Crystal record: C16H28N2S2Zn (C2)

This crystal was modelled from C16H28N2O2Zn (C2) by replacing O by S.

HSE06+D3: hybrid DFT (VASP), gave the structure
r2SCAN+D3(BJ): meta-GGA DFT (our DFT code), relaxed for itself

Computing times, on virtual CPUs of a shared AMD EPYC server
Method | k-points | One run
HSE06+D3 (VASP) | 3×3×3 | not given
r2SCAN+D3(BJ) (our DFT code) | 4×4×4 | 2.2 min on 4 CPUs
r2SCAN (our DFT code) | 4×4×4 | 85 s on 4 CPUs
DSH (our DFT code) | 2×2×2 | 1.7 min on 4 CPUs
One run is the wall time to compute the 98-atom cell from scratch, at fixed geometry with those k-points, plus any analysis of its bands, orbitals and charges, which differs between methods. One run of DSH (our DFT code) leaves out the run for its permittivity. Semilocal runs correct the energies, forces and stresses of HSE06+D3 (VASP) for a coarse k-mesh, and a single run's time leaves them out.

An atom moved by 1.2 Å as the cell relaxed, so its bonds may not be those that it was built with. The last HSE06+D3 run on this cell left a force of 0.10 eV/Å, so it isn't at rest in the electronic state that this run found. The formation energy's elemental references include diamond-cubic C and the S8 molecule. HSE06+D3 (VASP): In tests on layered crystals, this functional mostly had a layer's own lattice within 1%, but put the layers 2 to 3% too far apart. The HSE06+D3 k-mesh is coarse, which can put its gap about 0.05 eV off.

Property | HSE06+D3 | r2SCAN+D3(BJ)
Band gap (eV) | 3.13 | 2.34
Formation energy (eV/atom) | n/a | −0.166
Volume per atom (Å³) | 9.43 | 9.25
Harmonic-mean electron mass (m_e) | n/a | 3.134

In HSE06+D3 the gap is indirect. The hybrid DSH in our DFT code disagrees on the band gap, giving 4.72 eV. BEEF-vdW in the program VASP disagrees on the harmonic-mean electron mass, giving 4.482 m_e. The machine-learned potential MACE-MPA-0+D3(BJ) has no result, as it relaxes the crystal to another structure.

At 0 K, rVV10 in our DFT code finds no imaginary vibration at the zone centre.

The crystal is monoclinic (C2). Its primitive cell in extended XYZ format, in Å:
98
Lattice="0 -6.2528 0 -10.8729 3.1264 -0.0233 -0.244 3.1264 -13.5928" pbc="T T T"
H -8.702 0.454 -4.719
H -2.415 0.454 -8.897
H -10.011 1.645 -4.565
H -1.106 1.645 -9.051
H -8.683 1.598 -3.392
H -2.434 1.598 -10.224
H -9.887 3.276 -5.989
H -1.23 -2.977 -7.627
H -9.25 0.107 -7.008
H -1.867 0.107 -6.608
H -10.416 -1.214 -6.909
H -0.701 -1.214 -6.707
H -9.567 -0.876 -8.427
H -1.55 -0.876 -5.189
H -5.791 -0.3 -8.084
H -5.326 -0.3 -5.532
H -7.417 0.32 -7.993
H -3.7 0.32 -5.623
H -6.408 -1.821 -9.917
H -4.709 -1.821 -3.699
H -8.073 -1.304 -9.848
H -3.044 -1.304 -3.768
H -7.039 -0.045 -11.651
H -4.077 -0.045 -1.965
H -5.689 0.457 -10.615
H -5.428 0.457 -3.001
H -7.301 1.091 -10.338
H -3.816 1.091 -3.278
H -6.546 4.06 -12.384
H -4.571 -2.192 -1.232
H -5.757 1.061 -0.475
H -5.36 1.061 -13.141
H -7.096 2.887 -13.562
H -4.021 -3.365 -0.054
H -6.694 -3.532 -1.519
H -4.422 2.721 -12.097
H -8.406 -1.579 -3.447
H -2.711 -1.579 -10.169
H -6.889 -1.759 -2.573
H -4.228 -1.759 -11.043
H -8.077 -0.562 -2.048
H -3.04 -0.562 -11.568
H -10.138 -0.589 -2.061
H -0.978 -0.589 -11.555
H -0.623 -4.4 -1.183
H -10.494 1.853 -12.433
H -10.504 -2.359 -3.869
H -0.613 -2.359 -9.747
H -1.071 0.264 -2.979
H -10.046 0.264 -10.637
H -1.686 -4.407 -4.811
H -9.43 1.846 -8.805
H -0.57 -3.203 -4.176
H -10.547 3.05 -9.44
H -2.004 -3.633 -3.256
H -9.113 2.62 -10.36
C -8.94 1.485 -4.448
C -2.177 1.485 -9.168
C -8.132 2.437 -5.285
C -2.984 2.437 -8.331
C -8.808 3.333 -6.062
C -2.309 -2.919 -7.554
C -8.367 -1.851 -6.919
C -2.75 -1.851 -6.697
C -9.465 -0.911 -7.342
C -1.652 -0.911 -6.274
C -6.837 -0.577 -8.231
C -4.28 -0.577 -5.385
C -7.047 -0.961 -9.693
C -4.07 -0.961 -3.923
C -6.747 0.196 -10.629
C -4.37 0.196 -2.987
C -6.848 3.942 -13.428
C -4.269 -2.31 -0.189
C -7.803 1.676 -0.121
C -3.314 1.676 -13.495
C -7.674 -3.592 -1.06
C -3.443 2.66 -12.556
C -8.586 -2.59 -1.553
C -2.53 -2.59 -12.063
C -7.951 -1.567 -2.455
C -3.166 -1.567 -11.161
C -10.691 -1.519 -1.902
C -0.426 -1.519 -11.714
C -0.43 -5.126 -3.192
C -10.687 1.127 -10.424
C -1.219 -4.036 -3.896
C -9.898 2.217 -9.72
N -7.146 -1.668 -7.316
N -3.971 -1.668 -6.3
N -9.857 -2.541 -1.283
N -1.26 -2.541 -12.333
S -6.451 2.255 -5.072
S -4.666 2.255 -8.544
S -9.399 4.396 -12.753
S -1.718 -1.856 -0.864
Zn -5.558 -2.807 -6.808
Zn 0 -0.624 0